TlGaO2 (P4mm)

The starting structure is that of PbO (P4/nmm), with Pb replaced by equal parts of Tl and Ga in one ordered arrangement.

We optimised the atoms and lattice with plane-wave rev-vdW-DF2 in VASP, keeping the symmetry. We then ran r2SCAN (VASP) on the result.

Computing times, on virtual CPUs of a shared server
Method | k-points | One run
rev-vdW-DF2 (VASP) | 9×9×7 | 61 s on 1 CPU
r2SCAN (VASP) | 9×9×7 | 2.2 min on 1 CPU
One run is the wall time to compute the 4-atom cell from scratch, at fixed geometry with those k-points, plus any analysis of its bands, orbitals and charges, which differs between methods.

A machine-learned potential finds that this structure, once disturbed, distorts and gains at least 284 meV per atom. Spin-orbit coupling is left out of the properties listed below, though the crystal holds Tl.

data_TlGaO2
_symmetry_space_group_name_H-M 'P4mm'
_symmetry_Int_Tables_number 99
_cell_length_a 3.772
_cell_length_b 3.772
_cell_length_c 5.129
_cell_angle_alpha 90
_cell_angle_beta 90
_cell_angle_gamma 90
loop_
_atom_site_label
_atom_site_fract_x
_atom_site_fract_y
_atom_site_fract_z
O1 0 0.5 0.934
Ga1 0 0 0.8696
Tl1 0.5 0.5 0.2624

Tl has 4 O at 2.53 Å; Ga has 4 O at 1.91 Å.

Property | rev-vdW-DF2 | r2SCAN
Band gap (eV) | 0.42 | 0.90
Formation energy (eV/atom) | −1.071 | n/a
Volume per atom (Å³) | 18.24 | n/a
Harmonic-mean electron mass (m_e) | 0.250 | 0.261

In rev-vdW-DF2 the gap is indirect; the valence edge is mainly O p.